Relaxed structures: PdAu3Sn6

Films of PdAu3Sn6 with (001) faces were cut to different thicknesses. Each has the bulk's composition, and bare surfaces. Indices refer to the conventional cell of the ordered crystal (P21/c). The in-plane lattice was held at the bulk's, and all atoms relaxed.

PdAu3Sn6 (P21/c), relaxed in r2SCAN:
{"group": "P2_1/c", "cell": {"a": 7.204, "b": 6.575, "c": 11.977, "beta": 125.23}, "sites": [["Au", "2d", 0.5, 0, 0.5], ["Au", "4e", 0.1955, 0.6824, 0.2199], ["Pd", "2a", 0, 0, 0], ["Sn", "4e", 0.083, 0.6562, 0.9136], ["Sn", "4e", 0.2528, 0.1301, 0.9079], ["Sn", "4e", 0.4085, 0.0551, 0.2425]]}

The (001) surface of PdAu3Sn6 (P21/c), 4.8 Å film, relaxed in PBEsol:
10
Lattice="7.21 0 0 0 6.4894 0 0 0 17.6569" pbc="T T F"
Sn 5.796 1.455 7.198
Sn 1.78 4.457 7.264
Sn 2.83 0.698 7.994
Au 6.458 4.004 8.14
Pd 0.294 0 8.828
Au 3.899 3.245 8.828
Au 1.34 2.486 9.517
Sn 4.969 5.792 9.663
Sn 6.018 2.032 10.393
Sn 2.003 5.034 10.459

The (001) surface of PdAu3Sn6 (P21/c), 4.8 Å film, relaxed in r2SCAN:
10
Lattice="7.2046 0 0 0 6.5745 0 0 0 17.6569" pbc="T T F"
Sn 5.786 1.49 7.195
Sn 1.787 4.547 7.249
Sn 2.826 0.711 8.005
Au 6.456 4.061 8.107
Pd 0.294 0 8.828
Au 3.896 3.287 8.828
Au 1.336 2.513 9.55
Sn 4.966 5.864 9.652
Sn 6.006 2.028 10.407
Sn 2.006 5.085 10.462

The (001) surface of PdAu3Sn6 (P21/c), 14.4 Å film, relaxed in PBEsol:
30
Lattice="7.21 0 0 0 6.4894 0 0 0 27.2806" pbc="T T F"
Sn 5.845 0.742 6.833
Au 6.217 3.407 7.187
Sn 1.391 4.251 8.057
Sn 3.011 0.826 8.243
Au 3.869 3.351 8.707
Pd 0.441 0.128 8.776
Sn 5.204 5.6 9.582
Sn 6.337 2.238 9.774
Au 0.283 4.486 10.861
Sn 1.574 0.448 11.209
Au 4.196 1.195 11.34
Sn 2.851 3.66 11.277
Sn 6.531 2.478 12.83
Sn 5.193 5.544 12.828
Au 0.441 0 13.64
Pd 4.046 3.245 13.64
Sn 2.899 0.946 14.453
Sn 1.562 4.011 14.451
Au 3.897 5.294 15.941
Sn 5.241 2.83 16.003
Sn 6.518 6.041 16.071
Au 0.599 2.004 16.42
Sn 1.756 4.251 17.506
Sn 2.889 0.889 17.698
Pd 0.441 6.362 18.505
Au 4.223 3.139 18.573
Sn 5.081 5.663 19.037
Sn 6.701 2.238 19.223
Au 1.876 3.083 20.094
Sn 2.248 5.747 20.448

The (001) surface of PdAu3Sn6 (P21/c), 14.4 Å film, relaxed in r2SCAN:
30
Lattice="7.2046 0 0 0 6.5745 0 0 0 27.2806" pbc="T T F"
Sn 5.845 0.646 6.742
Au 6.249 3.295 7.114
Sn 1.399 4.307 7.943
Sn 3.019 0.853 8.138
Pd 0.468 0.103 8.713
Au 3.867 3.373 8.676
Sn 5.202 5.646 9.498
Sn 6.351 2.211 9.737
Au 0.302 4.485 10.745
Sn 1.57 0.359 11.183
Au 4.18 1.15 11.267
Sn 2.837 3.609 11.261
Sn 5.206 5.583 12.745
Sn 6.533 2.508 12.801
Au 0.441 0 13.64
Pd 4.043 3.287 13.64
Sn 2.88 0.992 14.536
Sn 1.553 4.066 14.48
Sn 5.249 2.965 16.02
Au 3.906 5.425 16.014
Sn 6.516 6.215 16.097
Au 0.579 2.089 16.535
Sn 1.736 4.363 17.543
Sn 2.884 0.928 17.782
Au 4.22 3.202 18.605
Pd 0.414 6.472 18.567
Sn 5.067 5.721 19.142
Sn 6.688 2.268 19.338
Au 1.838 3.279 20.167
Sn 2.242 5.929 20.539

The (001) surface of PdAu3Sn6 (P21/c), 19.2 Å film, relaxed in PBEsol:
40
Lattice="7.21 0 0 0 6.4894 0 0 0 32.0925" pbc="T T F"
Sn 5.907 1.253 6.899
Au 6.305 3.883 7.505
Sn 1.645 4.199 7.996
Sn 2.908 0.583 8.166
Au 3.93 3.02 8.692
Pd 0.288 6.405 8.709
Sn 5.063 5.458 9.58
Sn 6.321 2.035 9.885
Au 0.272 4.302 10.876
Sn 1.575 0.246 11.112
Sn 2.878 3.506 11.256
Au 4.18 1.028 11.439
Sn 5.171 5.319 12.818
Sn 6.603 2.245 12.936
Pd 4.071 3.01 13.636
Au 0.446 6.167 13.551
Sn 2.834 0.755 14.374
Sn 1.621 3.81 14.566
Au 3.959 5.069 15.702
Sn 5.267 2.601 16.031
Sn 6.577 5.845 16.062
Au 0.675 1.824 16.391
Sn 3.014 0.566 17.527
Sn 1.8 4 17.719
Au 4.189 2.922 18.541
Pd 0.564 6.255 18.457
Sn 5.242 5.49 19.157
Sn 6.674 2.075 19.274
Au 0.454 4.272 20.654
Sn 1.757 0.262 20.837
Sn 3.059 3.491 20.981
Au 4.363 1.057 21.217
Sn 5.524 5.28 22.207
Sn 6.782 2.213 22.512
Pd 4.346 3.16 23.383
Au 0.705 6.265 23.4
Sn 1.726 3.828 23.926
Sn 2.989 0.954 24.097
Au 5.539 0.639 24.588
Sn 5.938 4.497 25.194
